Cubic Fe4Zn13Si4 from first principles

The starting structure is that of Cr4Al13Si4 (F-43m), with Cr replaced by Fe, and Al replaced by Zn.

Method
VASP relaxed the atoms and the lattice in PBE, with PBE PAW potentials (Si, Fe_pv, Zn), a 520 eV cutoff, Gaussian smearing of 0.1 eV and 4×4×4 k-points along the computed cell's own vectors. The spins are collinear and spin–orbit coupling is left out, so no moment has an orbital part. An atom's moment is the part within a sphere round it, so the atoms' moments needn't add up to the cell's.

Computing times, on virtual CPUs of a shared Intel Xeon server
Method | k-points | Work | Runs | Total CPU time
PBE (VASP) | 4×4×4 | 1 cell of 21 atoms, relaxed | 5 | 2.3 h
A total includes any relaxation, mostly from another method's geometry, and further runs for band edges, spin states, other properties or references, whose cells and meshes can differ.

The PBE formation energy is against the pure elements, each relaxed by the same method, and has no fitted corrections. In a test on known compounds, such values lay typically 0.05 eV per atom from measured enthalpies, and over 0.18 in one case of ten. It doesn't show whether the crystal is stable against other compounds.

Structure
The crystal is cubic (F-43m). Its 21-atom cell in fractional coordinates:
a, b, c = 7.561, 7.561, 7.561 Å; α, β, γ = 60°, 60°, 60°
Si 0.1289 0.1289 0.1289
Si 0.6133 0.1289 0.1289
Si 0.1289 0.6133 0.1289
Si 0.1289 0.1289 0.6133
Fe 0.3363 0.3363 0.3363
Fe 0.9912 0.3363 0.3363
Fe 0.3363 0.9912 0.3363
Fe 0.3363 0.3363 0.9912
Zn 0 0 0
Zn 0.3123 0.6877 0.3123
Zn 0.6877 0.3123 0.3123
Zn 0.3123 0.6877 0.6877
Zn 0.6877 0.3123 0.6877
Zn 0.3123 0.3123 0.6877
Zn 0.6877 0.6877 0.3123
Zn 0.5633 0.9367 0.5633
Zn 0.9367 0.5633 0.5633
Zn 0.5633 0.9367 0.9367
Zn 0.9367 0.5633 0.9367
Zn 0.5633 0.5633 0.9367
Zn 0.9367 0.9367 0.5633

Spin moments in μB, in the same order of atoms:
PBE: 0.00 0.00 0.00 0.00 0.00 0.00 0.00 0.00 0.00 0.00 0.00 0.00 0.00 0.00 0.00 0.00 0.00 0.00 0.00 0.00 0.00

Results
Net spin moment of the 21-atom cell: PBE gives 0.00 μB
Formation energy: PBE gives −0.085 eV/atom
Volume: PBE gives 14.55 Å³ per atom

In PBE the state given has no atom with a moment of 0.1 μB or more, and no gap or one of under 0.1 eV. Its spins started with sizes of 3 μB on Fe. The crystal was first relaxed from a start with parallel spins, and two other patterns of signs were then tried at that geometry. Both ended with much the same moments as the first. An order that wasn't tried may lie lower. The relaxation kept the symmetry of the atoms and their starting spins. Any distortions of under 0.02 Å were then averaged out.